Relaxed structures: Cd2ZnS2Te

In Cd2ZnS2Te, a fraction x of the S atoms was replaced by Se. Every composition used one cell of 12 atoms with 4 of these sites, and the atoms and the lattice relaxed.

Cd4Zn2SeS3Te2 (C2), relaxed in PBEsol:
{"group": "C2", "cell": {"a": 5.933, "b": 17.86, "c": 5.934, "beta": 90.96}, "sites": [["Cd", "4c", 0.2417, 0.5763, 0.2595], ["Cd", "4c", 0.2458, 0.4086, 0.7437], ["S", "2a", 0, 0.3306, 0], ["S", "2b", 0, 0.4929, 0.5], ["S", "2b", 0, 0.8292, 0.5], ["Se", "2a", 0, 0.9946, 0], ["Te", "2a", 0, 0.6779, 0], ["Te", "2b", 0, 0.1788, 0.5], ["Zn", "4c", 0.2491, 0.2632, 0.2469]]}

Cd4Zn2SeS3Te2 (C2), relaxed in r2SCAN:
{"group": "C2", "cell": {"a": 5.987, "b": 18.007, "c": 5.986, "beta": 90.98}, "sites": [["Cd", "4c", 0.2419, 0.5764, 0.2591], ["Cd", "4c", 0.2458, 0.4085, 0.7438], ["S", "2a", 0, 0.3305, 0], ["S", "2b", 0, 0.4929, 0.5], ["S", "2b", 0, 0.8292, 0.5], ["Se", "2a", 0, 0.9945, 0], ["Te", "2a", 0, 0.6782, 0], ["Te", "2b", 0, 0.179, 0.5], ["Zn", "4c", 0.2492, 0.2631, 0.247]]}

Cd4Zn2SeS3Te2 (C2), relaxed in r2SCAN+D4:
{"group": "C2", "cell": {"a": 5.963, "b": 17.933, "c": 5.963, "beta": 91.02}, "sites": [["Cd", "4c", 0.2419, 0.5763, 0.2592], ["Cd", "4c", 0.2458, 0.4084, 0.7438], ["S", "2a", 0, 0.3305, 0], ["S", "2b", 0, 0.4928, 0.5], ["S", "2b", 0, 0.8291, 0.5], ["Se", "2a", 0, 0.9945, 0], ["Te", "2a", 0, 0.6783, 0], ["Te", "2b", 0, 0.1791, 0.5], ["Zn", "4c", 0.2492, 0.2632, 0.247]]}

Cd2ZnSeSTe (C2), relaxed in PBEsol:
{"group": "C2", "cell": {"a": 5.976, "b": 17.993, "c": 5.977, "beta": 90.69}, "sites": [["Cd", "4c", 0.2412, 0.0765, 0.763], ["Cd", "4c", 0.2418, 0.9116, 0.2498], ["S", "2a", 0, 0.9933, 0], ["S", "2b", 0, 0.8309, 0.5], ["Se", "2a", 0, 0.3284, 0], ["Se", "2b", 0, 0.4967, 0.5], ["Te", "2a", 0, 0.6777, 0], ["Te", "2b", 0, 0.1758, 0.5], ["Zn", "4c", 0.2398, 0.7605, 0.7365]]}

Cd2ZnSeSTe (C2), relaxed in r2SCAN:
{"group": "C2", "cell": {"a": 6.028, "b": 18.15, "c": 6.029, "beta": 90.72}, "sites": [["Cd", "4c", 0.2415, 0.4114, 0.75], ["Cd", "4c", 0.2416, 0.5766, 0.2625], ["S", "2a", 0, 0.3305, 0], ["S", "2b", 0, 0.4934, 0.5], ["Se", "2a", 0, 0.9964, 0], ["Se", "2b", 0, 0.8287, 0.5], ["Te", "2a", 0, 0.6761, 0], ["Te", "2b", 0, 0.1779, 0.5], ["Zn", "4c", 0.2403, 0.2604, 0.2372]]}

Cd2ZnSeSTe (C2), relaxed in r2SCAN+D4:
{"group": "C2", "cell": {"a": 6.004, "b": 18.078, "c": 6.005, "beta": 90.75}, "sites": [["Cd", "4c", 0.2415, 0.0765, 0.7627], ["Cd", "4c", 0.2415, 0.9114, 0.2501], ["S", "2a", 0, 0.9933, 0], ["S", "2b", 0, 0.8306, 0.5], ["Se", "2a", 0, 0.3286, 0], ["Se", "2b", 0, 0.4965, 0.5], ["Te", "2a", 0, 0.678, 0], ["Te", "2b", 0, 0.1762, 0.5], ["Zn", "4c", 0.2404, 0.7605, 0.7371]]}

Cd4Zn2Se3STe2 (C2), relaxed in PBEsol:
{"group": "C2", "cell": {"a": 6.016, "b": 18.154, "c": 6.017, "beta": 90.67}, "sites": [["Cd", "4c", 0.2464, 0.4089, 0.7568], ["Cd", "4c", 0.2489, 0.5792, 0.2541], ["S", "2a", 0, 0.3289, 0], ["Se", "2a", 0, 0.996, 0], ["Se", "2b", 0, 0.494, 0.5], ["Se", "2b", 0, 0.8279, 0.5], ["Te", "2a", 0, 0.6775, 0], ["Te", "2b", 0, 0.1785, 0.5], ["Zn", "4c", 0.2406, 0.2604, 0.2397]]}

Cd4Zn2Se3STe2 (C2), relaxed in r2SCAN:
{"group": "C2", "cell": {"a": 6.067, "b": 18.312, "c": 6.067, "beta": 90.7}, "sites": [["Cd", "4c", 0.2461, 0.9088, 0.2568], ["Cd", "4c", 0.2491, 0.0793, 0.7538], ["S", "2b", 0, 0.8286, 0.5], ["Se", "2a", 0, 0.3281, 0], ["Se", "2a", 0, 0.994, 0], ["Se", "2b", 0, 0.4959, 0.5], ["Te", "2a", 0, 0.6787, 0], ["Te", "2b", 0, 0.1778, 0.5], ["Zn", "4c", 0.2411, 0.7603, 0.7402]]}

Cd4Zn2Se3STe2 (C2), relaxed in r2SCAN+D4:
{"group": "C2", "cell": {"a": 6.042, "b": 18.241, "c": 6.042, "beta": 90.73}, "sites": [["Cd", "4c", 0.2461, 0.4087, 0.7569], ["Cd", "4c", 0.249, 0.5792, 0.2539], ["S", "2a", 0, 0.3286, 0], ["Se", "2a", 0, 0.9959, 0], ["Se", "2b", 0, 0.4939, 0.5], ["Se", "2b", 0, 0.8281, 0.5], ["Te", "2a", 0, 0.6778, 0], ["Te", "2b", 0, 0.1788, 0.5], ["Zn", "4c", 0.2411, 0.2604, 0.2402]]}

Cd2ZnSe2Te (Imm2), relaxed in HSE06:
{"group": "Imm2", "cell": {"a": 4.317, "b": 4.352, "c": 18.492}, "sites": [["Cd", "2a", 0, 0, 0.3379], ["Cd", "2a", 0, 0, 0.6708], ["Se", "2b", 0, 0.5, 0.4211], ["Se", "2b", 0, 0.5, 0.7538], ["Te", "2b", 0, 0.5, 0.0741], ["Zn", "2a", 0, 0, 0.9924]]}

Cd2ZnSe2Te (Imm2), relaxed in PBEsol:
{"group": "Imm2", "cell": {"a": 4.267, "b": 4.304, "c": 18.299}, "sites": [["Cd", "2a", 0, 0, 0.3293], ["Cd", "2a", 0, 0, 0.6619], ["Se", "2b", 0, 0.5, 0.2463], ["Se", "2b", 0, 0.5, 0.5785], ["Te", "2b", 0, 0.5, 0.9264], ["Zn", "2a", 0, 0, 0.0077]]}

Cd2ZnSe2Te (Imm2), relaxed in r2SCAN:
{"group": "Imm2", "cell": {"a": 4.301, "b": 4.339, "c": 18.46}, "sites": [["Cd", "2a", 0, 0, 0.3294], ["Cd", "2a", 0, 0, 0.6617], ["Se", "2b", 0, 0.5, 0.2462], ["Se", "2b", 0, 0.5, 0.5784], ["Te", "2b", 0, 0.5, 0.9266], ["Zn", "2a", 0, 0, 0.0077]]}

Cd2ZnSe2Te (Imm2), relaxed in r2SCAN+D4:
{"group": "Imm2", "cell": {"a": 4.283, "b": 4.322, "c": 18.39}, "sites": [["Cd", "2a", 0, 0, 0.3293], ["Cd", "2a", 0, 0, 0.6617], ["Se", "2b", 0, 0.5, 0.2462], ["Se", "2b", 0, 0.5, 0.5784], ["Te", "2b", 0, 0.5, 0.9267], ["Zn", "2a", 0, 0, 0.0078]]}
